Relaxed structures: CsCoC4O4

One point defect at a time was put into CsCoC4O4: C vacancy; Co vacancy. The perfect cell has 40 atoms. Its lattice was held, and the atoms relaxed.

CsCoC4O4 (I-4), relaxed in HSE06:
{"group": "I-4", "cell": {"a": 8.638, "c": 5.476}, "sites": [["C", "8g", 0.0448, 0.3463, 0.4424], ["Co", "2c", 0, 0.5, 0.25], ["Cs", "2a", 0, 0, 0], ["O", "8g", 0.0742, 0.2459, 0.5734]]}

CsCoC4O4 (I-4), relaxed in r2SCAN+rVV10:
{"group": "I-4", "cell": {"a": 8.182, "c": 5.233}, "sites": [["C", "8g", 0.0695, 0.3447, 0.448], ["Co", "2c", 0, 0.5, 0.25], ["Cs", "2a", 0, 0, 0], ["O", "8g", 0.1159, 0.2413, 0.5817]]}

A neutral C vacancy in CsCoC4O4 (I-4), 40-atom cell, spin-polarized, relaxed in HSE06:
39
Lattice="0 -8.6379 5.4755 -8.6379 0 5.4755 -8.6379 0 -5.4755" pbc="T T T"
O -11.092 -0.576 -3.367
C -8.424 -2.777 -3.286
C -11.952 -0.29 -2.684
O -8.194 -1.87 -2.619
Co -4.247 -0.034 -1.422
C -13.559 -1.306 -0.61
C -4.62 -1.393 -0.401
O -10.75 -3.732 -0.319
O -13.697 -2.238 0.031
O -6.177 -5.132 0.206
O -4.879 -2.251 0.324
C -9.916 -4.022 0.422
C -7.187 -4.858 0.711
Co -8.637 -4.435 1.537
O -6.332 -8.022 2.16
O -10.585 -0.567 2.376
C -8.287 -3.053 2.524
C -9.117 -5.748 2.588
Cs -13.672 -4.837 2.794
Cs -4.134 -4.628 2.787
C -5.525 -8.295 2.936
C -11.495 -0.373 3.051
O -8.008 -2.129 3.158
O -9.397 -6.611 3.295
Co -13.37 -8.416 3.867
O -11.001 -3.866 4.889
O -6.541 -4.979 5.036
C -12.444 -7.459 5.129
C -3.909 -7.349 5.119
Cs -16.95 -8.207 5.186
C -10.111 -3.96 5.609
C -7.429 -4.642 5.696
O -3.692 -6.466 5.832
O -11.95 -6.82 5.931
Cs -7.577 -8.354 6.269
Co -8.769 -4.199 6.702
C -9.213 -5.437 7.821
O -6.102 -7.638 8.629
O -9.553 -6.255 8.566

A neutral C vacancy in CsCoC4O4 (I-4), 40-atom cell, spin-polarized, relaxed in PBEsol:
39
Lattice="0 -8.4032 5.3979 -8.4032 0 5.3979 -8.4032 0 -5.3979" pbc="T T T"
O -10.814 -0.641 -3.262
C -8.124 -2.667 -3.142
C -11.723 -0.289 -2.639
O -7.89 -1.784 -2.421
Co -4.119 -0.047 -1.422
C -13.281 -1.197 -0.596
C -4.539 -1.388 -0.396
O -10.529 -3.619 -0.319
O -6.013 -5.055 0.056
O -13.342 -2.121 0.102
O -4.836 -2.241 0.344
C -9.696 -3.934 0.434
C -7 -4.789 0.63
Co -8.408 -4.363 1.531
O -6.198 -7.695 2.096
O -10.264 -0.625 2.236
C -8.018 -2.979 2.5
C -8.836 -5.658 2.624
Cs -13.147 -4.575 2.702
Cs -4.03 -4.479 2.683
C -5.387 -8.014 2.871
C -11.162 -0.414 2.946
O -7.715 -2.043 3.13
O -9.069 -6.513 3.379
Co -13.072 -8.158 3.792
O -10.696 -3.669 4.799
O -6.272 -4.881 4.948
C -12.185 -7.207 4.993
C -3.736 -7.155 5.063
Cs -16.613 -8.085 5.176
C -9.807 -3.779 5.542
C -7.151 -4.515 5.628
O -11.607 -6.629 5.815
O -3.492 -6.29 5.811
Cs -7.495 -8.131 6.037
Co -8.48 -4.05 6.642
C -8.946 -5.301 7.741
O -6.024 -7.408 8.429
O -9.306 -6.131 8.482

A neutral C vacancy in CsCoC4O4 (I-4), 40-atom cell, spin-polarized, relaxed in r2SCAN:
39
Lattice="0 -8.3319 5.3421 -8.3319 0 5.3421 -8.3319 0 -5.3421" pbc="T T T"
O -10.689 -0.725 -3.318
C -8.018 -2.619 -3.007
C -11.549 -0.376 -2.64
O -7.772 -1.746 -2.287
Co -4.069 -0.091 -1.463
C -13.165 -1.224 -0.514
C -4.558 -1.402 -0.429
O -10.502 -3.439 -0.287
O -6.045 -5.048 -0.057
O -13.324 -2.106 0.212
O -4.906 -2.226 0.313
C -9.661 -3.788 0.433
C -7 -4.755 0.541
Co -8.367 -4.291 1.494
O -6.15 -7.518 2.077
O -10.178 -0.746 2.13
C -7.887 -2.966 2.503
C -8.836 -5.596 2.557
Cs -12.855 -4.487 2.63
Cs -4.113 -4.334 2.654
C -5.338 -7.903 2.811
C -11.065 -0.512 2.837
O -7.526 -2.082 3.166
O -9.102 -6.456 3.29
Co -12.891 -8.137 3.764
O -10.587 -3.512 4.787
C -3.602 -7.139 4.946
C -12.001 -7.133 4.954
O -6.231 -4.917 4.982
Cs -16.536 -8.086 5.155
C -9.717 -3.653 5.537
C -7.093 -4.506 5.649
O -11.473 -6.487 5.748
O -3.295 -6.282 5.669
Cs -7.489 -8.099 5.942
Co -8.411 -3.983 6.647
C -8.929 -5.244 7.713
O -5.902 -7.389 8.327
O -9.319 -6.087 8.413

A neutral Co vacancy in CsCoC4O4 (I-4), 40-atom cell, spin-polarized, relaxed in HSE06:
{"group": "I-4", "cell": {"a": 12.216, "c": 10.951}, "sites": [["C", "8g", 0.0012, 0.3796, 0.8579], ["C", "8g", 0.0481, 0.3962, 0.3445], ["C", "8g", 0.0559, 0.9021, 0.597], ["C", "8g", 0.0574, 0.9009, 0.0942], ["Co", "2a", 0, 0, 0], ["Co", "2b", 0, 0, 0.5], ["Co", "2c", 0, 0.5, 0.25], ["Cs", "8g", 0.2449, 0.753, 0.3801], ["O", "8g", 0.0797, 0.3276, 0.4077], ["O", "8g", 0.0881, 0.3532, 0.8826], ["O", "8g", 0.0922, 0.8384, 0.6633], ["O", "8g", 0.0956, 0.8353, 0.1569]]}

A neutral Co vacancy in CsCoC4O4 (I-4), 40-atom cell, spin-polarized, relaxed in PBEsol:
{"group": "I-4", "cell": {"a": 11.884, "c": 10.796}, "sites": [["C", "8g", 0.0055, 0.6161, 0.8586], ["C", "8g", 0.0466, 0.3926, 0.3464], ["C", "8g", 0.0541, 0.8981, 0.5992], ["C", "8g", 0.0583, 0.898, 0.0958], ["Co", "2a", 0, 0, 0], ["Co", "2b", 0, 0, 0.5], ["Co", "2c", 0, 0.5, 0.25], ["Cs", "8g", 0.2421, 0.7486, 0.3845], ["O", "8g", 0.0775, 0.3213, 0.4124], ["O", "8g", 0.0818, 0.354, 0.8922], ["O", "8g", 0.0897, 0.8317, 0.6684], ["O", "8g", 0.0976, 0.8297, 0.1603]]}

A neutral Co vacancy in CsCoC4O4 (I-4), 40-atom cell, spin-polarized, relaxed in r2SCAN:
{"group": "I-4", "cell": {"a": 11.783, "c": 10.684}, "sites": [["C", "8g", 0.0022, 0.623, 0.8621], ["C", "8g", 0.0438, 0.3887, 0.3453], ["C", "8g", 0.0474, 0.8944, 0.6011], ["C", "8g", 0.0475, 0.8911, 0.0965], ["Co", "2a", 0, 0, 0], ["Co", "2b", 0, 0, 0.5], ["Co", "2c", 0, 0.5, 0.25], ["Cs", "8g", 0.2387, 0.7482, 0.3827], ["O", "8g", 0.0725, 0.3138, 0.4083], ["O", "8g", 0.0785, 0.8264, 0.6718], ["O", "8g", 0.079, 0.8183, 0.161], ["O", "8g", 0.0877, 0.344, 0.8822]]}
